Lu4Te2SeS (P2/m)

Lu4Te2SeS was modelled from La4Te2SeS (P2/m) by replacing La by Lu.

Method
We optimised the atoms and lattice with plane-wave r2SCAN, keeping the symmetry. For comparison we relaxed it with PBEsol and the machine-learned potential PET-OMAD-S.

Computing times, on virtual CPUs of a shared Intel Xeon server
Method | k-points | One run
r2SCAN | 5×9×5 | 1.8 min on 2 CPUs
PBEsol | 5×9×5 | 2 min on 1 CPU
HSE06 | 4×7×4 | 2.7 min on 4 CPUs
HSEsol | 4×7×4 | 2.3 min on 4 CPUs
PET-OMAD-S | n/a | under 1 s on 1 CPU
One run is the wall time to compute the 8-atom cell from scratch, at fixed geometry with those k-points, plus any analysis of its bands, orbitals and charges, which differs between methods.

The formation energy's elemental references include the S8 molecule. The density of states is a broadened average over interpolated bands, and can be 20% or more from the value at the Fermi level itself.

Properties
Property | Method and value
Formation energy (eV/atom) | r2SCAN gives −1.621, PBEsol gives −1.480, PET-OMAD-S gives −1.407
Volume per atom (Å³) | r2SCAN gives 23.94, PBEsol gives 23.13, PET-OMAD-S gives 23.61
Bulk modulus (GPa) | r2SCAN gives 80, PBEsol gives 83, PET-OMAD-S gives 66
Density of states within 0.4 eV of E_F (states/eV per atom) | r2SCAN gives 0.35, PBEsol gives 0.37
Shear modulus (GPa) | r2SCAN gives 35, PBEsol gives 35, PET-OMAD-S gives 26

It has no band gap in r2SCAN, and the states at the Fermi level are mainly Lu d. It has none in HSE06 or HSEsol either.

Stability
At 0 K, PBEsol finds no imaginary vibration at the zone centre, though PET-OMAD-S finds a vibration that is very soft or unstable.

Structure
data_Lu4Te2SeS
_symmetry_space_group_name_H-M 'P2/m'
_symmetry_Int_Tables_number 10
_cell_length_a 7.052
_cell_length_b 4.014
_cell_length_c 7.147
_cell_angle_alpha 90
_cell_angle_beta 108.79
_cell_angle_gamma 90
loop_
_atom_site_label
_atom_site_fract_x
_atom_site_fract_y
_atom_site_fract_z
S1 0.5 0 0.5
Se1 0 0.5 0.5
Te1 0 0 0
Te2 0.5 0.5 0
Lu1 0.2518 0 0.7064
Lu2 0.2789 0.5 0.298